Relaxed structures: RuNiAl2

The amount of Sn in RuNiAl2 was varied, by putting it in place of one Al atom (site 4 of 6) in cells of 24 and 12 atoms. In each cell the atoms and the lattice relaxed.

RuNiAl2 (P4mm), relaxed in PBE (VASP):
{"group": "P4mm", "cell": {"a": 2.999, "c": 17.204}, "sites": [["Al", "1a", 0, 0, 0.1623], ["Al", "1a", 0, 0, 0.3321], ["Al", "1a", 0, 0, 0.5024], ["Al", "1a", 0, 0, 0.6693], ["Al", "1a", 0, 0, 0.8353], ["Al", "1a", 0, 0, 0.9987], ["Ni", "1b", 0.5, 0.5, 0.0764], ["Ni", "1b", 0.5, 0.5, 0.5865], ["Ni", "1b", 0.5, 0.5, 0.9203], ["Ru", "1b", 0.5, 0.5, 0.2433], ["Ru", "1b", 0.5, 0.5, 0.4207], ["Ru", "1b", 0.5, 0.5, 0.7528]]}

RuNiAl2 (P4mm), relaxed in rSCAN (VASP):
{"group": "P4mm", "cell": {"a": 2.975, "c": 17.053}, "sites": [["Al", "1a", 0, 0, 0.1618], ["Al", "1a", 0, 0, 0.332], ["Al", "1a", 0, 0, 0.5027], ["Al", "1a", 0, 0, 0.6694], ["Al", "1a", 0, 0, 0.8356], ["Al", "1a", 0, 0, 0.9986], ["Ni", "1b", 0.5, 0.5, 0.076], ["Ni", "1b", 0.5, 0.5, 0.5866], ["Ni", "1b", 0.5, 0.5, 0.9206], ["Ru", "1b", 0.5, 0.5, 0.2429], ["Ru", "1b", 0.5, 0.5, 0.4209], ["Ru", "1b", 0.5, 0.5, 0.753]]}

Sn substituting for Al (site 4 of 6) in RuNiAl2 (P4mm), 8.33% Sn, relaxed in PBE (VASP):
24
Lattice="-3.0242 3.0242 0 -3.0242 -3.0242 0 3.0242 0 17.3149" pbc="T T T"
Ni -1.512 -1.512 1.305
Ni -1.512 1.512 1.305
Al -3.024 0 2.785
Al 0 0 2.782
Ru -1.512 -1.512 4.162
Ru -1.512 1.512 4.162
Al -3.024 0 5.679
Al 0 0 5.651
Ru -1.512 -1.512 7.197
Ru -1.512 1.512 7.197
Al -3.024 0 8.641
Sn 0 0 8.763
Ni -1.512 -1.512 10.238
Ni -1.512 1.512 10.238
Al -3.024 0 11.644
Al 0 0 11.698
Ru -1.512 -1.512 13.085
Ru -1.512 1.512 13.085
Al -3.024 0 14.492
Al 0 0 14.502
Ni -1.512 -1.512 15.951
Ni -1.512 1.512 15.951
Al -3.024 0 17.29
Al 0 0 17.293

Sn substituting for Al (site 4 of 6) in RuNiAl2 (P4mm), 16.7% Sn, relaxed in PBE (VASP):
12
Lattice="3.0337 0 0 0 3.0337 0 0 0 17.6065" pbc="T T T"
Ni 1.517 1.517 1.305
Al 0 0 2.773
Ru 1.517 1.517 4.151
Al 0 0 5.643
Ru 1.517 1.517 7.172
Sn 0 0 8.873
Ni 1.517 1.517 10.539
Al 0 0 11.971
Ru 1.517 1.517 13.389
Al 0 0 14.795
Ni 1.517 1.517 16.246
Al 0 0 17.584

Sn substituting for Al (site 4 of 6) in RuNiAl2 (P4mm), 16.7% Sn, relaxed in rSCAN (VASP):
12
Lattice="3.0262 0 0 0 3.0262 0 0 0 17.226" pbc="T T T"
Ni 1.513 1.513 1.279
Al 0 0 2.737
Ru 1.513 1.513 4.093
Al 0 0 5.554
Ru 1.513 1.513 7.104
Sn 0 0 8.689
Ni 1.513 1.513 10.237
Al 0 0 11.677
Ru 1.513 1.513 13.056
Al 0 0 14.456
Ni 1.513 1.513 15.882
Al 0 0 17.204
